Computed properties of C10H7Sb3 (P-1)

This crystal was modelled from C10H7N3 (P-1) by replacing N by Sb.

HSE06+D3: hybrid DFT (VASP), gave the structure
r2SCAN+D3(BJ): meta-GGA DFT (our DFT code), relaxed for itself

Computing times, on virtual CPUs of a shared AMD EPYC server
Method | k-points | One run
HSE06+D3 (VASP) | 2×2×2 | not given
r2SCAN+D3(BJ) (our DFT code) | 3×3×2 | 80 s on 2 CPUs
r2SCAN+rVV10 (our DFT code) | 3×3×2 | 26 s on 2 CPUs
MGGAC (VASP) | 3×3×2 | not given
ωB97X (VASP) | 2×2×1 | not given
One run is the wall time to compute the 40-atom cell from scratch, at fixed geometry with those k-points, plus any analysis of its bands, orbitals and charges, which differs between methods. Semilocal runs correct the energies, forces and stresses of HSE06+D3 (VASP) for a coarse k-mesh, and a single run's time leaves them out.

An atom moved by 1.5 Å as the cell relaxed, so its bonds may not be those that it was built with. The cell's proportions changed by 47% as it relaxed. Spin-orbit coupling is left out of the properties listed below, though the crystal holds Sb. The formation energy's elemental references include diamond-cubic C. HSE06+D3 (VASP): In tests on layered crystals, this functional mostly had a layer's own lattice within 1%, but put the layers 2 to 3% too far apart. The HSE06+D3 k-mesh is coarse, which can put its gap about 0.1 eV off.

The crystal is triclinic, P-1 (No. 2), with a = 7.887 Å, b = 8.308 Å, c = 10.863 Å, α = 107.2°, β = 106.6°, γ = 92.0°. Its sites are H 2i (0.120, 0.308, 0.7112), 2i (0.021, 0.661, 0.1089), 2i (0.310, 0.366, 0.5620), 2i (0.104, 0.229, 0.3605), 2i (0.453, 0.085, 0.8203), 2i (0.232, 0.861, 0.0417), 2i (0.009, 0.020, 0.1326); C 2i (0.509, 0.105, 0.3502), 2i (0.383, 0.194, 0.4039), 2i (0.412, 0.631, 0.3637), 2i (0.423, 0.312, 0.5352), 2i (0.245, 0.680, 0.3767), 2i (0.412, 0.517, 0.2384), 2i (0.202, 0.161, 0.3205), 2i (0.549, 0.015, 0.7803), 2i (0.274, 0.955, 0.1417), 2i (0.148, 0.044, 0.1933); Sb 2i (0.781, 0.144, 0.4580), 2i (0.007, 0.549, 0.2167), 2i (0.413, 0.366, 0.0716).

Property | Method and value
Band gap (eV) | HSE06+D3 gives 1.48, r2SCAN+D3(BJ) gives 0.78
Formation energy (eV/atom) | r2SCAN+D3(BJ) gives 0.341
Volume per atom (Å³) | HSE06+D3 gives 16.15, r2SCAN+D3(BJ) gives 15.07

In HSE06+D3 the valence edge is mainly C p and Sb p; the conduction edge is mainly C p. ωB97X typically makes a semiconductor's gap 4.2 eV too wide. The hybrid ωB97X in the program VASP disagrees on the band gap, giving 5.49 eV. The machine-learned potential PET-MAD-S 1.6+D3(BJ) has no result, as it relaxes the crystal to another structure.

At 0 K, rVV10 in our DFT code finds no imaginary vibration at the zone centre. In r2SCAN+D3(BJ) it is unstable against its elements.